Relaxed structures: BP

In a sheet of BP, a fraction x of the B atoms was replaced by Al. Every composition used one cell of 8 atoms with 4 of these sites, and the atoms and the in-plane lattice relaxed.

A sheet of AlB3P4, unstable to distortion according to a learned potential, relaxed in PBEsol (VASP):
8
Lattice="6.7839 0 0 -3.392 5.875 0 0 0 13" pbc="T T F"
Al 0 0 6.5
B 3.392 0.001 6.5
P 1.869 1.079 6.5
P 4.915 1.079 6.5
B 1.697 2.937 6.5
B 5.087 2.937 6.5
P 3.392 3.717 6.5
P 0 3.917 6.5

A sheet of AlBP2, relaxed in PBEsol (VASP):
8
Lattice="6.9563 0 0 -3.4782 6.3212 0 0 0 13" pbc="T T F"
P 1.739 1.301 6.5
P 5.217 1.301 6.5
B -1.739 3.16 6.5
B 1.739 3.16 6.5
P 0 4.01 6.5
P 3.478 4.01 6.5
Al 0 6.278 6.5
Al 3.478 6.278 6.5

A sheet of Al3BP4, unstable to distortion according to a learned potential, relaxed in PBEsol (VASP):
8
Lattice="7.4871 0 0 -3.7436 6.484 0 0 0 13" pbc="T T F"
P 5.615 1.081 6.5
P 1.872 1.32 6.5
B 1.872 3.242 6.5
Al -1.872 3.273 6.5
P 0.207 4.203 6.5
P 3.536 4.203 6.5
Al -3.716 6.468 6.5
Al -0.027 6.468 6.5

A sheet of AlP, relaxed in PBEsol (VASP):
8
Lattice="7.8422 0 0 -3.9211 6.7915 0 0 0 13" pbc="T T F"
Al 0 0 6.5
Al 3.921 0 6.5
P 1.961 1.132 6.5
P 5.882 1.132 6.5
Al -1.961 3.396 6.5
Al 1.961 3.396 6.5
P 0 4.528 6.5
P 3.921 4.528 6.5
